Computed properties of SrCaCu4O4 (I-4m2)

SrCaCu4O4 was built from SrCu2O2 (I41/amd) by replacing 50% of the Sr by Ca in an ordered pattern.

The geometry is from HSE06 (VASP, 520 eV cutoff) under symmetry constraints. Values from r2SCAN (VASP) and the machine-learned potential MACE-MPA-0 follow a separate relaxation.

Computing times, on virtual CPUs of a shared Intel Xeon server
Method | k-points | One run
HSE06 (VASP) | 3×3×3 | 10 min on 16 CPUs
r2SCAN (VASP) | 7×7×7 | 2.6 min on 12 CPUs
TASK (VASP) | 7×7×7 | 9 min on 4 CPUs
B3LYP (VASP) | 3×3×3 | 6.8 min on 16 CPUs
MACE-MPA-0 | n/a | under 1 s on 1 CPU
One run is the wall time to compute the 10-atom cell from scratch, at fixed geometry with those k-points, plus any analysis of its bands, orbitals and charges, which differs between methods. Semilocal runs correct the energies, forces and stresses of HSE06 (VASP) and B3LYP (VASP) for a coarse k-mesh, and a single run's time leaves them out.

The HSE06 k-mesh is coarse, which can put its gap about 0.05 eV off.

The crystal is tetragonal (I-4m2). Its primitive cell in POSCAR format:
SrCaCu4O4
1.0
-2.712 2.712 4.8255
2.712 -2.712 4.8255
2.712 2.712 -4.8255
O Cu Ca Sr
4 4 1 1
Direct
0.7519 0.7519 0
0.0125 0.5125 0.5
0.4875 0.9875 0.5
0.2481 0.2481 0
0.869 0.1183 0.7507
0.8817 0.6323 0.7507
0.3677 0.1183 0.2493
0.8817 0.131 0.2493
0.25 0.75 0.5
0.5 0.5 0

Sr has 6 O at 2.43 to 2.71 Å; Ca has 6 O at 2.29 to 2.71 Å.

Property | Method and value
Band gap (eV) | HSE06 gives 2.96, r2SCAN gives 1.90
Formation energy (eV/atom) | HSE06 gives −1.470, r2SCAN gives −1.549, MACE-MPA-0 gives −1.487
Volume per atom (Å³) | HSE06 gives 14.20, r2SCAN gives 13.92, MACE-MPA-0 gives 14.36
Harmonic-mean electron mass (m_e) | r2SCAN gives 0.345
Harmonic-mean hole mass (m_e) | r2SCAN gives 0.72

The force field rigid-ion Morse has no result, as it relaxes the crystal to another structure.

At 0 K, MACE-MPA-0 finds it unstable, with imaginary vibration at the zone centre (down to 98i cm⁻¹). Its HSE06 energy of mixing from SrCu2O2 and CaCu2O2 in the I41/amd structure is +7 meV/atom.